Relaxed structures: W2Mo2S7Se

Hydrostatic pressure was applied to W2Mo2S7Se. The atoms and the lattice relaxed at each pressure.

W2Mo2S7Se (P3m1), at 0.5 GPa, relaxed in r2SCAN+D3(BJ) (VASP):
{"group": "P3m1", "cell": {"a": 3.181, "c": 24.693}, "sites": [["Mo", "1a", 0, 0, 0.6269], ["Mo", "1b", "1/3", "2/3", 0.874], ["S", "1a", 0, 0, 0.4423], ["S", "1a", 0, 0, 0.8112], ["S", "1a", 0, 0, 0.9367], ["S", "1b", "1/3", "2/3", 0.0588], ["S", "1b", "1/3", "2/3", 0.1848], ["S", "1b", "1/3", "2/3", 0.5641], ["S", "1b", "1/3", "2/3", 0.6896], ["Se", "1a", 0, 0, 0.3102], ["W", "1a", 0, 0, 0.1218], ["W", "1b", "1/3", "2/3", 0.3798]]}

W2Mo2S7Se (P3m1), at 0.5 GPa, relaxed in rev-vdW-DF2 (Quantum ESPRESSO):
{"group": "P3m1", "cell": {"a": 3.181, "c": 24.73}, "sites": [["Mo", "1a", 0, 0, 0.6269], ["Mo", "1b", "1/3", "2/3", 0.8739], ["S", "1a", 0, 0, 0.4431], ["S", "1a", 0, 0, 0.8106], ["S", "1a", 0, 0, 0.9371], ["S", "1b", "1/3", "2/3", 0.058], ["S", "1b", "1/3", "2/3", 0.1853], ["S", "1b", "1/3", "2/3", 0.5637], ["S", "1b", "1/3", "2/3", 0.6901], ["Se", "1a", 0, 0, 0.3096], ["W", "1a", 0, 0, 0.1217], ["W", "1b", "1/3", "2/3", 0.3799]]}

W2Mo2S7Se (P3m1), at 1 GPa, relaxed in r2SCAN+D3(BJ) (VASP):
{"group": "P3m1", "cell": {"a": 3.176, "c": 24.528}, "sites": [["Mo", "1a", 0, 0, 0.6269], ["Mo", "1b", "1/3", "2/3", 0.874], ["S", "1a", 0, 0, 0.4428], ["S", "1a", 0, 0, 0.8108], ["S", "1a", 0, 0, 0.9371], ["S", "1b", "1/3", "2/3", 0.0583], ["S", "1b", "1/3", "2/3", 0.1852], ["S", "1b", "1/3", "2/3", 0.5637], ["S", "1b", "1/3", "2/3", 0.69], ["Se", "1a", 0, 0, 0.3097], ["W", "1a", 0, 0, 0.1218], ["W", "1b", "1/3", "2/3", 0.3798]]}

W2Mo2S7Se (P3m1), at 1 GPa, relaxed in rev-vdW-DF2 (Quantum ESPRESSO):
{"group": "P3m1", "cell": {"a": 3.177, "c": 24.548}, "sites": [["Mo", "1a", 0, 0, 0.627], ["Mo", "1b", "1/3", "2/3", 0.8739], ["S", "1a", 0, 0, 0.4436], ["S", "1a", 0, 0, 0.8102], ["S", "1a", 0, 0, 0.9375], ["S", "1b", "1/3", "2/3", 0.0575], ["S", "1b", "1/3", "2/3", 0.1858], ["S", "1b", "1/3", "2/3", 0.5632], ["S", "1b", "1/3", "2/3", 0.6906], ["Se", "1a", 0, 0, 0.3091], ["W", "1a", 0, 0, 0.1217], ["W", "1b", "1/3", "2/3", 0.3799]]}

W2Mo2S7Se (P3m1), at 1.5 GPa, relaxed in r2SCAN+D3(BJ) (VASP):
{"group": "P3m1", "cell": {"a": 3.172, "c": 24.384}, "sites": [["Mo", "1a", 0, 0, 0.6269], ["Mo", "1b", "1/3", "2/3", 0.874], ["S", "1a", 0, 0, 0.4432], ["S", "1a", 0, 0, 0.8104], ["S", "1a", 0, 0, 0.9375], ["S", "1b", "1/3", "2/3", 0.0579], ["S", "1b", "1/3", "2/3", 0.1856], ["S", "1b", "1/3", "2/3", 0.5633], ["S", "1b", "1/3", "2/3", 0.6904], ["Se", "1a", 0, 0, 0.3093], ["W", "1a", 0, 0, 0.1218], ["W", "1b", "1/3", "2/3", 0.3798]]}

W2Mo2S7Se (P3m1), at 1.5 GPa, relaxed in rev-vdW-DF2 (Quantum ESPRESSO):
{"group": "P3m1", "cell": {"a": 3.173, "c": 24.398}, "sites": [["Mo", "1a", 0, 0, 0.627], ["Mo", "1b", "1/3", "2/3", 0.8739], ["S", "1a", 0, 0, 0.4441], ["S", "1a", 0, 0, 0.8098], ["S", "1a", 0, 0, 0.9379], ["S", "1b", "1/3", "2/3", 0.0571], ["S", "1b", "1/3", "2/3", 0.1862], ["S", "1b", "1/3", "2/3", 0.5629], ["S", "1b", "1/3", "2/3", 0.6911], ["Se", "1a", 0, 0, 0.3087], ["W", "1a", 0, 0, 0.1216], ["W", "1b", "1/3", "2/3", 0.38]]}

W2Mo2S7Se (P3m1), at 2 GPa, relaxed in r2SCAN+D3(BJ) (VASP):
{"group": "P3m1", "cell": {"a": 3.168, "c": 24.254}, "sites": [["Mo", "1a", 0, 0, 0.6269], ["Mo", "1b", "1/3", "2/3", 0.874], ["S", "1a", 0, 0, 0.4435], ["S", "1a", 0, 0, 0.8101], ["S", "1a", 0, 0, 0.9378], ["S", "1b", "1/3", "2/3", 0.0575], ["S", "1b", "1/3", "2/3", 0.1859], ["S", "1b", "1/3", "2/3", 0.563], ["S", "1b", "1/3", "2/3", 0.6908], ["Se", "1a", 0, 0, 0.3089], ["W", "1a", 0, 0, 0.1217], ["W", "1b", "1/3", "2/3", 0.3798]]}

W2Mo2S7Se (P3m1), at 2 GPa, relaxed in rev-vdW-DF2 (Quantum ESPRESSO):
{"group": "P3m1", "cell": {"a": 3.168, "c": 24.259}, "sites": [["Mo", "1a", 0, 0, 0.627], ["Mo", "1b", "1/3", "2/3", 0.8739], ["S", "1a", 0, 0, 0.4444], ["S", "1a", 0, 0, 0.8094], ["S", "1a", 0, 0, 0.9383], ["S", "1b", "1/3", "2/3", 0.0566], ["S", "1b", "1/3", "2/3", 0.1865], ["S", "1b", "1/3", "2/3", 0.5625], ["S", "1b", "1/3", "2/3", 0.6915], ["Se", "1a", 0, 0, 0.3082], ["W", "1a", 0, 0, 0.1216], ["W", "1b", "1/3", "2/3", 0.3799]]}
